Relaxed structures: PbAu2ZrSe4

In PbAu2ZrSe4, every Pb atom was replaced by Ca or Ba. Each began in the structure of PbAu2ZrSe4, and the atoms and the lattice relaxed within its symmetry.

PbAu2ZrSe4 (Imm2), unstable to distortion according to a learned potential, relaxed in PBE (GPAW):
{"group": "Imm2", "cell": {"a": 5.271, "b": 5.668, "c": 14.519}, "sites": [["Au", "2a", 0, 0, 0.7521], ["Au", "2b", 0, 0.5, 0.9713], ["Pb", "2b", 0, 0.5, 0.4665], ["Se", "2a", 0, 0, 0.0584], ["Se", "2a", 0, 0, 0.4308], ["Se", "2b", 0, 0.5, 0.2554], ["Se", "2b", 0, 0.5, 0.7491], ["Zr", "2a", 0, 0, 0.2363]]}

CaAu2ZrSe4 (Imm2), held on the lattice of PbAu2ZrSe4, relaxed in PBE (GPAW):
{"group": "Imm2", "cell": {"a": 5.273, "b": 5.668, "c": 14.504}, "sites": [["Au", "2a", 0, 0, 0.7531], ["Au", "2b", 0, 0.5, 0.9735], ["Ca", "2b", 0, 0.5, 0.4669], ["Se", "2a", 0, 0, 0.0545], ["Se", "2a", 0, 0, 0.4322], ["Se", "2b", 0, 0.5, 0.2568], ["Se", "2b", 0, 0.5, 0.7511], ["Zr", "2a", 0, 0, 0.2319]]}
